Relaxed structures: GaNbO4

A uniaxial stress strained GaNbO4 along [100]. Positive strain is tensile. The atoms and the rest of the lattice relaxed, so that the only stress is the imposed one.

GaNbO4 (C2/m), relaxed in HSE06 (VASP):
{"group": "C2/m", "cell": {"a": 12.504, "b": 3.779, "c": 6.611, "beta": 107.88}, "sites": [["Ga", "4i", 0.1965, 0, 0.3139], ["Nb", "4i", 0.1033, 0, 0.731], ["O", "4i", 0.0538, 0, 0.365], ["O", "4i", 0.1371, 0.5, 0.7024], ["O", "4i", 0.1373, 0, 0.0135], ["O", "4i", 0.242, 0.5, 0.3539]]}

GaNbO4 (C2/m), -0.75% uniaxial strain along [100], relaxed in HSE06 (VASP):
{"group": "C2/m", "cell": {"a": 12.41, "b": 3.79, "c": 6.619, "beta": 107.72}, "sites": [["Ga", "4i", 0.197, 0, 0.3135], ["Nb", "4i", 0.1037, 0, 0.7317], ["O", "4i", 0.0541, 0, 0.3658], ["O", "4i", 0.1371, 0.5, 0.703], ["O", "4i", 0.1372, 0, 0.0134], ["O", "4i", 0.2416, 0.5, 0.3537]]}

GaNbO4 (C2/m), -0.75% uniaxial strain along [100], relaxed in PBEsol (VASP):
{"group": "C2/m", "cell": {"a": 12.443, "b": 3.799, "c": 6.621, "beta": 107.81}, "sites": [["Ga", "4i", 0.1971, 0, 0.314], ["Nb", "4i", 0.1038, 0, 0.7304], ["O", "4i", 0.0545, 0, 0.3672], ["O", "4i", 0.1373, 0, 0.0144], ["O", "4i", 0.1374, 0.5, 0.7022], ["O", "4i", 0.2411, 0.5, 0.354]]}

GaNbO4 (C2/m), -0.75% uniaxial strain along [100], relaxed in r2SCAN (VASP):
{"group": "C2/m", "cell": {"a": 12.42, "b": 3.808, "c": 6.638, "beta": 107.76}, "sites": [["Ga", "4i", 0.1981, 0, 0.3154], ["Nb", "4i", 0.1037, 0, 0.7326], ["O", "4i", 0.0546, 0, 0.3658], ["O", "4i", 0.1375, 0.5, 0.7026], ["O", "4i", 0.1377, 0, 0.0155], ["O", "4i", 0.2408, 0.5, 0.3543]]}

GaNbO4 (C2/m), +0.75% uniaxial strain along [100], relaxed in HSE06 (VASP):
{"group": "C2/m", "cell": {"a": 12.597, "b": 3.769, "c": 6.604, "beta": 108.04}, "sites": [["Ga", "4i", 0.196, 0, 0.3143], ["Nb", "4i", 0.103, 0, 0.7304], ["O", "4i", 0.0534, 0, 0.3643], ["O", "4i", 0.1369, 0.5, 0.7017], ["O", "4i", 0.1375, 0, 0.0136], ["O", "4i", 0.2425, 0.5, 0.3542]]}

GaNbO4 (C2/m), +0.75% uniaxial strain along [100], relaxed in PBEsol (VASP):
{"group": "C2/m", "cell": {"a": 12.631, "b": 3.778, "c": 6.606, "beta": 108.1}, "sites": [["Ga", "4i", 0.1961, 0, 0.3147], ["Nb", "4i", 0.1031, 0, 0.729], ["O", "4i", 0.0537, 0, 0.3655], ["O", "4i", 0.1374, 0.5, 0.701], ["O", "4i", 0.1375, 0, 0.0145], ["O", "4i", 0.2422, 0.5, 0.3543]]}

GaNbO4 (C2/m), +0.75% uniaxial strain along [100], relaxed in r2SCAN (VASP):
{"group": "C2/m", "cell": {"a": 12.608, "b": 3.785, "c": 6.627, "beta": 108.09}, "sites": [["Ga", "4i", 0.1968, 0, 0.3159], ["Nb", "4i", 0.1031, 0, 0.7313], ["O", "4i", 0.0538, 0, 0.3644], ["O", "4i", 0.1378, 0.5, 0.7015], ["O", "4i", 0.1378, 0, 0.0155], ["O", "4i", 0.2417, 0.5, 0.3546]]}

GaNbO4 (C2/m), +1.5% uniaxial strain along [100], relaxed in HSE06 (VASP):
{"group": "C2/m", "cell": {"a": 12.691, "b": 3.758, "c": 6.597, "beta": 108.2}, "sites": [["Ga", "4i", 0.1953, 0, 0.3146], ["Nb", "4i", 0.1026, 0, 0.7299], ["O", "4i", 0.053, 0, 0.3637], ["O", "4i", 0.1368, 0.5, 0.7012], ["O", "4i", 0.1375, 0, 0.0138], ["O", "4i", 0.243, 0.5, 0.3543]]}

GaNbO4 (C2/m), +1.5% uniaxial strain along [100], relaxed in PBEsol (VASP):
{"group": "C2/m", "cell": {"a": 12.725, "b": 3.768, "c": 6.599, "beta": 108.25}, "sites": [["Ga", "4i", 0.1955, 0, 0.315], ["Nb", "4i", 0.1027, 0, 0.7285], ["O", "4i", 0.0534, 0, 0.3647], ["O", "4i", 0.1373, 0.5, 0.7003], ["O", "4i", 0.1375, 0, 0.0146], ["O", "4i", 0.2427, 0.5, 0.3544]]}

GaNbO4 (C2/m), +1.5% uniaxial strain along [100], relaxed in r2SCAN (VASP):
{"group": "C2/m", "cell": {"a": 12.702, "b": 3.775, "c": 6.62, "beta": 108.25}, "sites": [["Ga", "4i", 0.1963, 0, 0.3162], ["Nb", "4i", 0.1028, 0, 0.7307], ["O", "4i", 0.0534, 0, 0.3637], ["O", "4i", 0.1377, 0.5, 0.701], ["O", "4i", 0.1378, 0, 0.0156], ["O", "4i", 0.2421, 0.5, 0.3548]]}

GaNbO4 (C2/m), +1.5% uniaxial strain along [100], other dimensions held, relaxed in HSE06 (VASP):
{"group": "C2/m", "cell": {"a": 12.691, "b": 3.779, "c": 6.621, "beta": 108.13}, "sites": [["Ga", "4i", 0.1958, 0, 0.3145], ["Nb", "4i", 0.1028, 0, 0.7302], ["O", "4i", 0.0529, 0, 0.3632], ["O", "4i", 0.1366, 0.5, 0.7018], ["O", "4i", 0.1379, 0, 0.0133], ["O", "4i", 0.2432, 0.5, 0.3549]]}

GaNbO4 (C2/m), +1.5% uniaxial strain along [100], other dimensions held, relaxed in PBEsol (VASP):
{"group": "C2/m", "cell": {"a": 12.725, "b": 3.789, "c": 6.622, "beta": 108.19}, "sites": [["Ga", "4i", 0.1959, 0, 0.3148], ["Nb", "4i", 0.1029, 0, 0.7287], ["O", "4i", 0.0533, 0, 0.3645], ["O", "4i", 0.1371, 0.5, 0.7009], ["O", "4i", 0.138, 0, 0.0142], ["O", "4i", 0.2429, 0.5, 0.355]]}

GaNbO4 (C2/m), +1.5% uniaxial strain along [100], other dimensions held, relaxed in r2SCAN (VASP):
{"group": "C2/m", "cell": {"a": 12.702, "b": 3.796, "c": 6.641, "beta": 108.17}, "sites": [["Ga", "4i", 0.1968, 0, 0.3162], ["Nb", "4i", 0.1029, 0, 0.731], ["O", "4i", 0.0533, 0, 0.3633], ["O", "4i", 0.1375, 0.5, 0.7014], ["O", "4i", 0.1384, 0, 0.0152], ["O", "4i", 0.2424, 0.5, 0.3554]]}
